Tetragonal Pt2AgCu2 from first principles

Pt2AgCu2 was modelled from Co2AgCu2 (I4mm; itself made from Cu by substitution) by replacing Co by Pt.

The geometry is from PBEsol (VASP, 500 eV cutoff) under symmetry constraints. Values from the machine-learned potential PET-OMat-S and r2SCAN (VASP) follow a separate relaxation.

Computing times, on virtual CPUs of a shared Intel Xeon server
Method | k-points | One run
PBEsol (VASP) | 13×13×13 | 2.9 min on 1 CPU
SCAN+rVV10 (VASP) | 13×13×13 | 6.8 min on 2 CPUs
r2SCAN (VASP) | 13×13×13 | 2.7 min on 8 CPUs
PET-OMat-S | n/a | under 1 s on 1 CPU
One run is the wall time to compute the 5-atom cell from scratch, at fixed geometry with those k-points, plus any analysis of its bands, orbitals and charges, which differs between methods.

The density of states is a broadened average over interpolated bands, and can be 20% or more from the value at the Fermi level itself.

The crystal is tetragonal (I4mm). Its primitive cell in JSON:
{"lattice_angstrom": [[0.0, -2.761, 0.0], [-2.761, 0.0, 0.0], [1.3805, -1.3805, -9.0849]], "species": ["Pt", "Pt", "Cu", "Cu", "Ag"], "fractional": [[0.0118, 0.9882, 0.9765], [0.403, 0.597, 0.1939], [0.1891, 0.8109, 0.6219], [0.6066, 0.3934, 0.7868], [0.7895, 0.2105, 0.421]]}

At 0 K, PET-OMat-S finds no imaginary vibration in a supercell of 80 atoms.

Property | PBEsol | PET-OMat-S | r2SCAN
Formation energy (eV/atom) | −0.009 | −0.022 | −0.021
Volume per atom (Å³) | 13.85 | 14.47 | 14.15
Bulk modulus (GPa) | n/a | 160 | n/a
Density of states at E_F (states/eV per atom) | 0.73 | n/a | 0.63

It has no band gap in PBEsol, and the states at the Fermi level are mainly Pt d.